Relaxed structures: ScIrRh6

In ScIrRh6, one Sc atom in 4 was replaced by Zr or Lu. All runs used one cell of 32 atoms, in which the atoms and the lattice relaxed.

ScIrRh6 (Fm-3m), relaxed in PBEsol:
{"group": "Fm-3m", "cell": {"a": 7.641}, "sites": [["Ir", "4b", 0, 0, 0.5], ["Rh", "24d", 0, 0.25, 0.25], ["Sc", "4a", 0, 0, 0]]}

ScIrRh6 (Fm-3m), relaxed in HSE06:
{"group": "Fm-3m", "cell": {"a": 7.645}, "sites": [["Ir", "4b", 0, 0, 0.5], ["Rh", "24d", 0, 0.25, 0.25], ["Sc", "4a", 0, 0, 0]]}

ScIrRh6 (Fm-3m), relaxed in HSE12:
{"group": "Fm-3m", "cell": {"a": 7.631}, "sites": [["Ir", "4b", 0, 0, 0.5], ["Rh", "24d", 0, 0.25, 0.25], ["Sc", "4a", 0, 0, 0]]}

Zr substituting for Sc in ScIrRh6 (Fm-3m), 1 in 4, relaxed in r2SCAN:
{"group": "Pm-3m", "cell": {"a": 7.695}, "sites": [["Ir", "1b", 0.5, 0.5, 0.5], ["Ir", "3d", 0, 0, 0.5], ["Rh", "12i", 0, 0.2507, 0.2507], ["Rh", "12j", 0.2502, 0.2502, 0.5], ["Sc", "3c", 0, 0.5, 0.5], ["Zr", "1a", 0, 0, 0]]}

Zr substituting for Sc in ScIrRh6 (Fm-3m), 1 in 4, relaxed in PBEsol:
{"group": "Pm-3m", "cell": {"a": 7.652}, "sites": [["Ir", "1b", 0.5, 0.5, 0.5], ["Ir", "3d", 0, 0, 0.5], ["Rh", "12i", 0, 0.2508, 0.2508], ["Rh", "12j", 0.2502, 0.2502, 0.5], ["Sc", "3c", 0, 0.5, 0.5], ["Zr", "1a", 0, 0, 0]]}

Zr substituting for Sc in ScIrRh6 (Fm-3m), 1 in 4, relaxed in HSE06:
{"group": "Pm-3m", "cell": {"a": 7.656}, "sites": [["Ir", "1b", 0.5, 0.5, 0.5], ["Ir", "3d", 0, 0, 0.5], ["Rh", "12i", 0, 0.2505, 0.2505], ["Rh", "12j", 0.2502, 0.2502, 0.5], ["Sc", "3c", 0, 0.5, 0.5], ["Zr", "1a", 0, 0, 0]]}

Lu substituting for Sc in ScIrRh6 (Fm-3m), 1 in 4, relaxed in r2SCAN:
{"group": "Pm-3m", "cell": {"a": 7.701}, "sites": [["Ir", "1b", 0.5, 0.5, 0.5], ["Ir", "3d", 0, 0, 0.5], ["Lu", "1a", 0, 0, 0], ["Rh", "12i", 0, 0.253, 0.253], ["Rh", "12j", 0.2503, 0.2503, 0.5], ["Sc", "3c", 0, 0.5, 0.5]]}

Lu substituting for Sc in ScIrRh6 (Fm-3m), 1 in 4, relaxed in PBEsol:
{"group": "Pm-3m", "cell": {"a": 7.659}, "sites": [["Ir", "1b", 0.5, 0.5, 0.5], ["Ir", "3d", 0, 0, 0.5], ["Lu", "1a", 0, 0, 0], ["Rh", "12i", 0, 0.253, 0.253], ["Rh", "12j", 0.2503, 0.2503, 0.5], ["Sc", "3c", 0, 0.5, 0.5]]}

Lu substituting for Sc in ScIrRh6 (Fm-3m), 1 in 4, relaxed in HSE06:
{"group": "Pm-3m", "cell": {"a": 7.665}, "sites": [["Ir", "1b", 0.5, 0.5, 0.5], ["Ir", "3d", 0, 0, 0.5], ["Lu", "1a", 0, 0, 0], ["Rh", "12i", 0, 0.2531, 0.2531], ["Rh", "12j", 0.2504, 0.2504, 0.5], ["Sc", "3c", 0, 0.5, 0.5]]}

Lu substituting for Sc in ScIrRh6 (Fm-3m), 1 in 4, relaxed in HSE12:
{"group": "Pm-3m", "cell": {"a": 7.651}, "sites": [["Ir", "1b", 0.5, 0.5, 0.5], ["Ir", "3d", 0, 0, 0.5], ["Lu", "1a", 0, 0, 0], ["Rh", "12i", 0, 0.2531, 0.2531], ["Rh", "12j", 0.2504, 0.2504, 0.5], ["Sc", "3c", 0, 0.5, 0.5]]}
